Relaxed structures: FeSi2

In FeSi2, one Si atom in 16 was replaced by Be, Mo or Ru. All runs used one cell of 24 atoms, in which the atoms and the lattice relaxed.

FeSi2 (P4/mmm), relaxed in optB88-vdW (CP2K):
{"group": "P4/mmm", "cell": {"a": 2.717, "c": 5.137}, "sites": [["Fe", "1a", 0, 0, 0], ["Si", "2h", 0.5, 0.5, 0.2728]]}

Be substituting for Si in FeSi2 (P4/mmm), 1 in 16, relaxed in r2SCAN (our DFT code):
{"group": "I4mm", "cell": {"a": 7.549, "c": 10.222}, "sites": [["Be", "2a", 0, 0, 0.8675], ["Fe", "8d", 0, 0.2495, 0.4969], ["Fe", "8d", 0, 0.252, 0.0033], ["Si", "2a", 0, 0, 0.1325], ["Si", "2a", 0, 0, 0.3626], ["Si", "2a", 0, 0, 0.643], ["Si", "4b", 0, 0.5, 0.1347], ["Si", "4b", 0, 0.5, 0.3643], ["Si", "8c", 0.2422, 0.2422, 0.864], ["Si", "8c", 0.2479, 0.2479, 0.6349]]}

Be substituting for Si in FeSi2 (P4/mmm), 1 in 16, relaxed in PBEsol (our DFT code):
{"group": "I4mm", "cell": {"a": 7.531, "c": 10.228}, "sites": [["Be", "2a", 0, 0, 0.8678], ["Fe", "8d", 0, 0.2493, 0.4968], ["Fe", "8d", 0, 0.2517, 0.0033], ["Si", "2a", 0, 0, 0.1329], ["Si", "2a", 0, 0, 0.362], ["Si", "2a", 0, 0, 0.6443], ["Si", "4b", 0, 0.5, 0.1351], ["Si", "4b", 0, 0.5, 0.3639], ["Si", "8c", 0.2418, 0.2418, 0.8635], ["Si", "8c", 0.248, 0.248, 0.6352]]}

Be substituting for Si in FeSi2 (P4/mmm), 1 in 16, relaxed in rMS-RPBEl (VASP):
{"group": "I4mm", "cell": {"a": 7.553, "c": 10.267}, "sites": [["Be", "2a", 0, 0, 0.8667], ["Fe", "8d", 0, 0.2494, 0.4972], ["Fe", "8d", 0, 0.252, 0.0031], ["Si", "2a", 0, 0, 0.133], ["Si", "2a", 0, 0, 0.3619], ["Si", "2a", 0, 0, 0.6439], ["Si", "4b", 0, 0.5, 0.1355], ["Si", "4b", 0, 0.5, 0.3637], ["Si", "8c", 0.2421, 0.2421, 0.8633], ["Si", "8c", 0.2483, 0.2483, 0.6355]]}

Mo substituting for Si in FeSi2 (P4/mmm), 1 in 16, relaxed in r2SCAN (our DFT code):
{"group": "I4mm", "cell": {"a": 7.556, "c": 10.443}, "sites": [["Fe", "8d", 0, 0.251, 0.0119], ["Fe", "8d", 0, 0.2521, 0.4913], ["Mo", "2a", 0, 0, 0.8447], ["Si", "2a", 0, 0, 0.1376], ["Si", "2a", 0, 0, 0.3615], ["Si", "2a", 0, 0, 0.6169], ["Si", "4b", 0, 0.5, 0.1381], ["Si", "4b", 0, 0.5, 0.3666], ["Si", "8c", 0.2414, 0.2414, 0.8666], ["Si", "8c", 0.2438, 0.2438, 0.6376]]}

Mo substituting for Si in FeSi2 (P4/mmm), 1 in 16, relaxed in PBEsol (our DFT code):
{"group": "I4mm", "cell": {"a": 7.543, "c": 10.433}, "sites": [["Fe", "8d", 0, 0.2506, 0.0113], ["Fe", "8d", 0, 0.2526, 0.4916], ["Mo", "2a", 0, 0, 0.847], ["Si", "2a", 0, 0, 0.1377], ["Si", "2a", 0, 0, 0.3615], ["Si", "2a", 0, 0, 0.6186], ["Si", "4b", 0, 0.5, 0.1386], ["Si", "4b", 0, 0.5, 0.3658], ["Si", "8c", 0.2422, 0.2422, 0.8659], ["Si", "8c", 0.2441, 0.2441, 0.6378]]}

Mo substituting for Si in FeSi2 (P4/mmm), 1 in 16, relaxed in rMS-RPBEl (VASP):
{"group": "I4mm", "cell": {"a": 7.557, "c": 10.487}, "sites": [["Fe", "8d", 0, 0.251, 0.0111], ["Fe", "8d", 0, 0.2522, 0.492], ["Mo", "2a", 0, 0, 0.8452], ["Si", "2a", 0, 0, 0.1378], ["Si", "2a", 0, 0, 0.3608], ["Si", "2a", 0, 0, 0.6179], ["Si", "4b", 0, 0.5, 0.1389], ["Si", "4b", 0, 0.5, 0.3658], ["Si", "8c", 0.242, 0.242, 0.8657], ["Si", "8c", 0.2442, 0.2442, 0.6384]]}

Ru substituting for Si in FeSi2 (P4/mmm), 1 in 16, relaxed in r2SCAN (our DFT code) (doubtful: the result may have an error that comes from the set-up or the analysis):
{"group": "I4mm", "cell": {"a": 7.561, "c": 10.374}, "sites": [["Fe", "8d", 0, 0.251, 0.493], ["Fe", "8d", 0, 0.2531, 0.0111], ["Ru", "2a", 0, 0, 0.8479], ["Si", "2a", 0, 0, 0.1365], ["Si", "2a", 0, 0, 0.363], ["Si", "2a", 0, 0, 0.6292], ["Si", "4b", 0, 0.5, 0.1375], ["Si", "4b", 0, 0.5, 0.3673], ["Si", "8c", 0.2379, 0.2379, 0.8634], ["Si", "8c", 0.2467, 0.2467, 0.6359]]}

Ru substituting for Si in FeSi2 (P4/mmm), 1 in 16, relaxed in PBEsol (our DFT code) (doubtful: the result may have an error that comes from the set-up or the analysis):
{"group": "I4mm", "cell": {"a": 7.535, "c": 10.393}, "sites": [["Fe", "8d", 0, 0.2513, 0.4925], ["Fe", "8d", 0, 0.2523, 0.0115], ["Ru", "2a", 0, 0, 0.8477], ["Si", "2a", 0, 0, 0.1371], ["Si", "2a", 0, 0, 0.3623], ["Si", "2a", 0, 0, 0.6287], ["Si", "4b", 0, 0.5, 0.138], ["Si", "4b", 0, 0.5, 0.3665], ["Si", "8c", 0.2377, 0.2377, 0.8633], ["Si", "8c", 0.2464, 0.2464, 0.6364]]}

Ru substituting for Si in FeSi2 (P4/mmm), 1 in 16, relaxed in rMS-RPBEl (VASP) (doubtful: the result may have an error that comes from the set-up or the analysis):
{"group": "I4mm", "cell": {"a": 7.558, "c": 10.426}, "sites": [["Fe", "8d", 0, 0.2512, 0.4933], ["Fe", "8d", 0, 0.2528, 0.0107], ["Ru", "2a", 0, 0, 0.8483], ["Si", "2a", 0, 0, 0.1369], ["Si", "2a", 0, 0, 0.3623], ["Si", "2a", 0, 0, 0.6295], ["Si", "4b", 0, 0.5, 0.1384], ["Si", "4b", 0, 0.5, 0.3664], ["Si", "8c", 0.2378, 0.2378, 0.8626], ["Si", "8c", 0.2467, 0.2467, 0.6367]]}

Ru substituting for Si in FeSi2 (P4/mmm), 1 in 16, relaxed in optB88-vdW (CP2K) (doubtful: the result may have an error that comes from the set-up or the analysis):
{"group": "I4mm", "cell": {"a": 7.661, "c": 10.455}, "sites": [["Fe", "8d", 0, 0.251, 0.4913], ["Fe", "8d", 0, 0.2536, 0.0129], ["Ru", "2a", 0, 0, 0.8498], ["Si", "2a", 0, 0, 0.1369], ["Si", "2a", 0, 0, 0.3615], ["Si", "2a", 0, 0, 0.6299], ["Si", "4b", 0, 0.5, 0.139], ["Si", "4b", 0, 0.5, 0.3662], ["Si", "8c", 0.2364, 0.2364, 0.8622], ["Si", "8c", 0.2466, 0.2466, 0.6365]]}
